La2Co2AlB2 (C2/c)

The starting structure is that of La2Os2AlB2 (C2/c), with Os replaced by Co.

Method
VASP relaxed the atoms and the lattice in PBE, with PBE PAW potentials (B, Al, Co, La), a 520 eV cutoff, Gaussian smearing of 0.1 eV and 5×5×3 k-points along the computed cell's own vectors. The spins are collinear and spin–orbit coupling is left out, so no moment has an orbital part. An atom's moment is the part within a sphere round it, so the atoms' moments needn't add up to the cell's.

Computing times, on virtual CPUs of a shared server
Method | k-points | Work | Runs | Total CPU time
PBE (VASP) | 5×5×3 | 1 cell of 28 atoms, relaxed | 5 | 14 h
A total includes any relaxation, mostly from another method's geometry, and further runs for band edges, spin states, other properties or references, whose cells and meshes can differ.

The PBE formation energy is against the pure elements, each relaxed by the same method, and has no fitted corrections. In a test on known compounds, such values lay typically 0.05 eV per atom from measured enthalpies, and over 0.18 in one case of ten. It doesn't show whether the crystal is stable against other compounds.

Results
Net spin moment of the 28-atom cell: PBE gives 0.00 μB
Formation energy: PBE gives −0.256 eV/atom
Volume: PBE gives 16.22 Å³ per atom

In PBE the state given has no atom with a moment of 0.1 μB or more, and no gap or one of under 0.1 eV. Its spins started with sizes of 2.5 μB on Co. The crystal was first relaxed from a start with parallel spins, and two other patterns of signs were then tried at that geometry. Both ended with much the same moments as the first. An order that wasn't tried may lie lower. The relaxation kept the symmetry of the atoms and their starting spins. Any distortions of under 0.02 Å were then averaged out.

Structure
The crystal is monoclinic (C2/c). Its 28-atom cell in fractional coordinates:
a, b, c = 8.544, 8.544, 9.514 Å; α, β, γ = 105.86°, 105.86°, 43.18°
B 0.5102 0.7214 0.9228
B 0.2786 0.4898 0.5772
B 0.4898 0.2786 0.0772
B 0.7214 0.5102 0.4228
B 0.745 0.9002 0.5736
B 0.0998 0.255 0.9264
B 0.255 0.0998 0.4264
B 0.9002 0.745 0.0736
Al 0.1819 0.9689 0.5825
Al 0.0311 0.8181 0.9175
Al 0.8181 0.0311 0.4175
Al 0.9689 0.1819 0.0825
Co 0.1961 0.9569 0.8582
Co 0.0431 0.8039 0.6418
Co 0.8039 0.0431 0.1418
Co 0.9569 0.1961 0.3582
Co 0.5509 0.8212 0.506
Co 0.1788 0.4491 0.994
Co 0.4491 0.1788 0.494
Co 0.8212 0.5509 0.006
La 0.554 0.9504 0.8277
La 0.0496 0.446 0.6723
La 0.446 0.0496 0.1723
La 0.9504 0.554 0.3277
La 0.5505 0.3319 0.8424
La 0.6681 0.4495 0.6576
La 0.4495 0.6681 0.1576
La 0.3319 0.5505 0.3424

Spin moments in μB, in the same order of atoms:
PBE: 0.00 0.00 0.00 0.00 0.00 0.00 0.00 0.00 0.00 0.00 0.00 0.00 0.00 0.00 0.00 0.00 0.00 0.00 0.00 0.00 0.00 0.00 0.00 0.00 0.00 0.00 0.00 0.00